Relaxed structures: Fe2Ni5

The amount of Au in Fe2Ni5 was varied, by putting it in place of one Ni atom (next to 12 Ni) in cells of 28 and 7 atoms. In each cell the atoms and the lattice relaxed.

Au substituting for Ni (next to 12 Ni) in Fe2Ni5 (R-3m), 5% Au, spin-polarized, relaxed in PBEsol:
{"group": "R3m", "cell": {"a": 4.965, "c": 42.731}, "sites": [["Au", "3a", 0, 0, 0.143], ["Fe", "3a", 0, 0, 0.2854], ["Fe", "3a", 0, 0, 0.7137], ["Fe", "9b", 0.1669, 0.3338, 0.6189], ["Fe", "9b", 0.1672, 0.3344, 0.0474], ["Ni", "3a", 0, 0, 0.4283], ["Ni", "3a", 0, 0, 0.5723], ["Ni", "3a", 0, 0, 0.8574], ["Ni", "3a", 0, 0, 0.9998], ["Ni", "9b", 0.0001, 0.5, 0.1432], ["Ni", "9b", 0.0004, 0.5002, 0.9997], ["Ni", "9b", 0.0007, 0.5003, 0.5718], ["Ni", "9b", 0.006, 0.503, 0.4269], ["Ni", "9b", 0.1699, 0.3398, 0.1921]]}

Au substituting for Ni (next to 12 Ni) in Fe2Ni5 (R-3m), 5% Au, spin-polarized, relaxed in r2SCAN:
{"group": "R3m", "cell": {"a": 5.021, "c": 43.032}, "sites": [["Au", "3a", 0, 0, 0.8569], ["Fe", "3a", 0, 0, 0.2862], ["Fe", "3a", 0, 0, 0.7147], ["Fe", "9b", 0.0003, 0.5001, 0.7146], ["Fe", "9b", 0.0014, 0.5007, 0.2858], ["Ni", "3a", 0, 0, 0.0002], ["Ni", "3a", 0, 0, 0.1427], ["Ni", "3a", 0, 0, 0.4283], ["Ni", "3a", 0, 0, 0.5712], ["Ni", "9b", 0.0002, 0.5001, 0.8566], ["Ni", "9b", 0.0073, 0.5037, 0.1414], ["Ni", "9b", 0.1668, 0.3337, 0.3336], ["Ni", "9b", 0.167, 0.3339, 0.7618], ["Ni", "9b", 0.17, 0.34, 0.9061]]}

Au substituting for Ni (next to 12 Ni) in Fe2Ni5 (R-3m), 20% Au, spin-polarized, relaxed in PBEsol:
7
Lattice="1.2904 2.2351 0 -1.2904 2.2351 0 0 -1.4901 14.3668" pbc="T T T"
Au 0 1.49 1.015
Ni 0 0 3.31
Fe 0 2.98 5.236
Ni 0 1.49 7.229
Fe 0 0 9.215
Ni 0 2.98 11.165
Ni 0 1.49 13.115

Au substituting for Ni (next to 12 Ni) in Fe2Ni5 (R-3m), 20% Au, spin-polarized, relaxed in r2SCAN:
7
Lattice="1.3065 2.2629 0 -1.3065 2.2629 0 0 -1.5086 14.4587" pbc="T T T"
Au 0 1.509 1.019
Ni 0 0 3.341
Fe 0 3.017 5.272
Ni 0 1.509 7.273
Fe 0 0 9.272
Ni 0 3.017 11.241
Ni 0 1.509 13.188
